Computed properties of Ba3Cu2P4 (C2/m)

Ba3Cu2P4 was built from Ba3Ag2Sb4 (C2/m) by replacing Sb by P, then replacing Ag by Cu.

How was it computed?
PBEsol: plane-wave DFT, gave the structure
HSE06: hybrid DFT, relaxed for itself
PET-OMat-S: machine-learned potential, relaxed for itself
r2SCAN: meta-GGA DFT, relaxed for itself

Computing times, on virtual CPUs of a shared AMD EPYC server
Method | k-points | One run
PBEsol | 8×8×4 | 83 s on 1 CPU
r2SCAN | 8×8×4 | 66 s on 1 CPU
HISS | 8×8×4 | 69 s on 8 CPUs
HSE06 | 8×8×4 | 67 s on 8 CPUs
PET-OMat-S | n/a | under 1 s on 1 CPU
One run is the wall time to compute the 9-atom cell from scratch, at fixed geometry with those k-points, plus any analysis of its bands, orbitals and charges, which differs between methods.

PBEsol: This metal's phonons change too much with the k-mesh or smearing to give. The formation energy's elemental references include orthorhombic P. HSE06 tends to make a metal's bands too wide and its moments too large, so a GGA is often nearer to measurement. The density of states is a broadened average over interpolated bands, and can be 20% or more from the value at the Fermi level itself.

Where are the atoms?
data_Ba3Cu2P4
_symmetry_space_group_name_H-M 'C2/m'
_symmetry_Int_Tables_number 12
_cell_length_a 11.662
_cell_length_b 4.119
_cell_length_c 8.29
_cell_angle_alpha 90
_cell_angle_beta 90.7
_cell_angle_gamma 90
loop_
_atom_site_label
_atom_site_fract_x
_atom_site_fract_y
_atom_site_fract_z
Cu1 0.6109 0 0.2817
P1 0.0598 0 0.3876
P2 0.7204 0 0.0553
Ba1 0 0 0
Ba2 0.3376 0 0.3291

What does the calculation predict?
Property | PBEsol | HSE06 | PET-OMat-S | r2SCAN
Formation energy (eV/atom) | −0.794 | −0.818 | −0.714 | −0.857
Volume per atom (Å³) | 22.12 | 23.19 | 23.68 | 23.19
Bulk modulus (GPa) | 68 | n/a | 54 | n/a
Density of states at E_F (states/eV per atom) | 0.39 | 0.31 | n/a | 0.35

It has no band gap in PBEsol. It has none in HISS or HSE06 either.

What is known of its stability?
At 0 K, PET-OMat-S finds no imaginary vibration in a supercell of 72 atoms.